Ti2CoAuGe2 (Pmn21)

The starting structure is that of TiNiSi (Pnma), with Ni replaced by equal parts of Co and Au and Si replaced by Ge in one ordered arrangement.

Structure relaxed by PBEsol in the program VASP. Relaxed separately: the machine-learned potential MACE-MPA-0.

Computing times, on virtual CPUs of a shared server
Method | k-points | One run
PBEsol (VASP) | 6×4×3 | 3.3 min on 2 CPUs
MACE-MPA-0 | n/a | under 1 s on 1 CPU
One run is the wall time to compute the 12-atom cell from scratch, at fixed geometry with those k-points, plus any analysis of its bands, orbitals and charges, which differs between methods.

The properties listed below are for a state with no moment on Co.

Orthorhombic, Pmn21 (No. 31), with a = 3.790 Å, b = 6.306 Å, c = 7.405 Å
Ti 2a (0, 0.796, 0.181), 2a (0, 0.275, 0.319)
Co 2a (0, 0.897, 0.560)
Ge 2a (0, 0.503, 0.627), 2a (0, 0.989, 0.873)
Au 2a (0, 0.383, 0.940)

Property | Method and value
Formation energy (eV/atom) | PBEsol gives −0.535, MACE-MPA-0 gives −0.469
Volume per atom (Å³) | PBEsol gives 14.75, MACE-MPA-0 gives 15.37
Bulk modulus (GPa) | PBEsol gives 168, MACE-MPA-0 gives 160
Highest TO phonon at Γ (cm⁻¹) | PBEsol gives 295, MACE-MPA-0 gives 268

It has no band gap in PBEsol.

At 0 K, PBEsol finds no imaginary vibration at the zone centre.